Crystal record: InGaSTe (Fmmm)

The starting structure is that of InTe (I4/mcm), with half of the Te replaced by S and half of the In replaced by Ga in one ordered arrangement.

We optimised the atoms and lattice with plane-wave r2SCAN in VASP, keeping the symmetry. We then ran the hybrid HSE06 (VASP) on the result. For comparison we relaxed it with PBEsol (GPAW) and the machine-learned potential SevenNet-0.

Computing times, on virtual CPUs of a shared Intel Xeon server
Method | k-points | One run
r2SCAN (VASP) | 7×7×7 | not given
r2SCAN (GPAW) | 7×7×7 | 7.8 min on 8 CPUs
PBEsol (GPAW) | 7×7×7 | 3 min on 4 CPUs
HSE06 (VASP) | 4×4×4 | not given
SevenNet-0 | n/a | under 1 s on 1 CPU
One run is the wall time to compute the 8-atom cell from scratch, at fixed geometry with those k-points, plus any analysis of its bands, orbitals and charges, which differs between methods.

A machine-learned potential finds that this structure, once disturbed, distorts and gains at least 31 meV per atom. Spin-orbit coupling is left out of the properties listed below, though the crystal holds Te. The formation energy's elemental references include the S8 molecule.

The crystal is orthorhombic (Fmmm). Its primitive cell in POSCAR format:
InGaSTe
1.0
0 5.5171 5.8017
3.4754 0 5.8017
3.4754 5.5171 0
S Ga In Te
2 2 2 2
Direct
0.1715 0.8285 0.1715
0.8285 0.1715 0.8285
0.75 0.75 0.75
0.25 0.25 0.25
0.2348 0.7652 0.7652
0.7652 0.2348 0.2348
0.6837 0.6837 0.3163
0.3163 0.3163 0.6837

In has 2 S at 2.50 and 2 Te at 2.82 Å.

Property | r2SCAN | HSE06 | PBEsol | SevenNet-0
Band gap (eV) | 0.19 | 0.48 | 0.00 | n/a
Formation energy (eV/atom) | −0.325 | n/a | −0.253 | −0.267
Volume per atom (Å³) | 27.81 | n/a | 25.40 | 28.20

At 0 K, SevenNet-0 finds it unstable, with imaginary vibration at the zone centre (down to 75i cm⁻¹).